Trigonal Ti4S6SeTe from first principles

Ti4S6SeTe was modelled from Pt4S6SeTe (P3m1; itself made from PtS2 by substitution) by replacing Pt by Zr, then replacing Zr by Ti.

How was it computed?
Structure relaxed by r2SCAN+rVV10 in the program VASP. Also run on that structure: the hybrid HSE06 (VASP).

Computing times, on virtual CPUs of a shared Intel Xeon server
Method | k-points | One run
r2SCAN+rVV10 (VASP) | 10×10×2 | 4 min on 8 CPUs
LAK (VASP) | 10×10×2 | 26 min on 2 CPUs
HSE06 (VASP) | 10×10×2 | 31 min on 16 CPUs
One run is the wall time to compute the 12-atom cell from scratch, at fixed geometry with those k-points, plus any analysis of its bands, orbitals and charges, which differs between methods. HSE06 (VASP) takes its exact exchange from every second k-point along each axis.

The formation energy's elemental references include the S8 molecule. HSE06 tends to make a metal's bands too wide and its moments too large, so a GGA is often nearer to measurement. The density of states is a broadened average over interpolated bands, and can be 20% or more from the value at the Fermi level itself.

Where are the atoms?
data_Ti4S6SeTe
_symmetry_space_group_name_H-M 'P3m1'
_symmetry_Int_Tables_number 156
_cell_length_a 3.465
_cell_length_b 3.465
_cell_length_c 23.731
_cell_angle_alpha 90
_cell_angle_beta 90
_cell_angle_gamma 120
loop_
_atom_site_label
_atom_site_fract_x
_atom_site_fract_y
_atom_site_fract_z
S1 0.6667 0.3333 0.2027
S2 0.6667 0.3333 0.4425
S3 0.3333 0.6667 0.3197
S4 0.6667 0.3333 0.682
S5 0.3333 0.6667 0.5594
S6 0.6667 0.3333 0.9325
Se1 0.3333 0.6667 0.8058
Te1 0.3333 0.6667 0.0678
Ti1 0 0 0.9867
Ti2 0 0 0.2616
Ti3 0 0 0.5009
Ti4 0 0 0.7384

What does the calculation predict?
Property | Method and value
Formation energy (eV/atom) | r2SCAN+rVV10 gives −1.456
Volume per atom (Å³) | r2SCAN+rVV10 gives 20.56
Density of states within 0.4 eV of E_F (states/eV per atom) | r2SCAN+rVV10 gives 0.33, HSE06 gives 0.21

It has no band gap in r2SCAN+rVV10, and the states at the Fermi level are mainly Ti d. It has none in HSE06 either. SCAN+rVV10 in the program VASP has no result, as its relaxation didn't settle in 14 steps. The tight-binding model GFN1-xTB has no result, as it relaxes the crystal to another structure.